Zr7TiC2N2 (Imm2)

Zr7TiC2N2 was modelled from Hf4CN (Cmmm; itself made from Hf2N by substitution) by replacing Hf by Zr, then replacing 12.5% of the Zr by Ti in an ordered pattern.

Our DFT code relaxed the cell in r2SCAN, with our DFT code's soft PAW datasets, plane waves to 500 eV, Gaussian smearing of 0.1 eV. A copy was also relaxed with PBEsol (our DFT code) and the machine-learned potential PET-MAD-S 1.6.

Computing times, on virtual CPUs of a shared AMD EPYC server
Method | k-points | One run
r2SCAN (our DFT code) | 6×6×6 | 2 min on 1 CPU
PBEsol (our DFT code) | 6×6×6 | 77 s on 1 CPU
LAK (VASP) | 6×6×6 | not given
OFR2 (VASP) | 6×6×6 | not given
PET-MAD-S 1.6 | n/a | under 1 s on 1 CPU
PBEsol+DMFT (w2dynamics) | 6×6×6 | not given
One run is the wall time to compute the 12-atom cell from scratch, at fixed geometry with those k-points, plus any analysis of its bands, orbitals and charges, which differs between methods. DMFT's k-points and times are for primitive cells, which can have fewer atoms, and one run covers its bands and all the iterations of its loop.

The formation energy's elemental references include diamond-cubic C. The density of states is a broadened average over interpolated bands, and can be 20% or more from the value at the Fermi level itself.

Orthorhombic, Imm2 (No. 44), with a = 6.645 Å, b = 7.743 Å, c = 7.538 Å
C 2a (0, 0, 0.001), 2b (0, 1/2, 0.487)
N 4c (0.259, 0, 0.510)
Ti 2b (0, 1/2, 0.197)
Zr 2a (0, 0, 0.701), 2b (1/2, 0, 0.297), 2a (0, 0, 0.300), 8e (0.249, 0.295, 0.500)

Formation energy (eV/atom): r2SCAN gives −1.043, PBEsol gives −1.002, PET-MAD-S 1.6 gives −1.073
Volume per atom (Å³): r2SCAN gives 16.16, PBEsol gives 15.72, PET-MAD-S 1.6 gives 16.09
Bulk modulus (GPa): PBEsol gives 177
Density of states within 0.4 eV of E_F (states/eV per atom): r2SCAN gives 0.57, PBEsol gives 0.63
Shear modulus (GPa): PBEsol gives 94
Debye temperature from elasticity (K): PBEsol gives 504

It has no band gap in r2SCAN, and the states at the Fermi level are mainly Zr d. Dynamical mean-field theory (PBEsol+DMFT in w2dynamics; U = 4.6 eV and J = 0.57 eV on Ti d; a static U of 6 eV on N p) describes the paramagnet at 600 K. Such results depend on U and J, and some true Mott insulators stay metals. The paramagnet is a Fermi liquid. It has a mass enhancement of 1.0 and no large unscreened d moment.

At 0 K, r2SCAN finds no imaginary vibration at the zone centre, though PET-MAD-S 1.6 finds almost no stiffness against one strain. Its r2SCAN energy of mixing from Zr4CN and Ti4CN in the Cmmm structure is +28 meV/atom.